Computed properties of NbW5Mo (Fmm2)

The starting structure is that of W (Im-3m), with 1/7 of the W replaced by Nb and 1/7 of the W replaced by Mo in one ordered arrangement.

How was it computed?
r2SCAN: meta-GGA DFT (our DFT code), gave the structure
HSE06: hybrid DFT (our DFT code), relaxed for itself
PBEsol: plane-wave DFT (our DFT code), relaxed for itself

Computing times, on virtual CPUs of a shared AMD EPYC server
Method | k-points | One run
r2SCAN (our DFT code) | 14×14×14 | 5.3 min on 2 CPUs
r2SCAN (VASP) | 14×14×14 | not given
PBEsol (our DFT code) | 14×14×14 | 3.3 min on 2 CPUs
MS-B86bl (VASP) | 14×14×14 | not given
r2SCAN+SOC (our DFT code) | 14×14×14 | 2.3 min on 8 CPUs
HSE03 (our DFT code) | 11×11×11 | 59 s on 16 CPUs
HSE06 (our DFT code) | 11×11×11 | 61 s on 16 CPUs
One run is the wall time to compute the 7-atom cell from scratch, at fixed geometry with those k-points, plus any analysis of its bands, orbitals and charges, which differs between methods.

HSE06 tends to make a metal's bands too wide and its moments too large, so a GGA is often nearer to measurement. The density of states is a broadened average over interpolated bands, and can be 20% or more from the value at the Fermi level itself. The k-mesh alone can make changes of about 3% in the density of states, so its trend here is hardly resolved.

Where are the atoms?
The crystal is orthorhombic (Fmm2). Its primitive cell in fractional coordinates:
a, b, c = 2.754, 2.754, 15.862 Å; α, β, γ = 93.31°, 86.69°, 70.49°
Nb 0.4285 0.5715 0.1429
Mo 0.714 0.286 0.572
W 0.0023 0.9977 0.9954
W 0.8547 0.1453 0.2906
W 0.2844 0.7156 0.4312
W 0.1433 0.8567 0.7133
W 0.5727 0.4273 0.8546

What does the calculation predict?
Formation energy (eV/atom): r2SCAN gives −0.025, HSE06 gives −0.021, PBEsol gives −0.030
Volume per atom (Å³): r2SCAN gives 16.11, HSE06 gives 16.00, PBEsol gives 15.85
Bulk modulus (GPa): PBEsol gives 295
Density of states at E_F (states/eV per atom): r2SCAN gives 0.39, HSE06 gives 0.32, PBEsol gives 0.43
Shear modulus (GPa): PBEsol gives 136
Debye temperature from elasticity (K): PBEsol gives 380

It has no band gap in r2SCAN. It has none in HSE03 or HSE06 either. The machine-learned potential PET-MAD-S 1.6 disagrees on the bulk modulus, giving 208 GPa.

What is known of its stability?
At 0 K, PBEsol finds no imaginary vibration at the zone centre.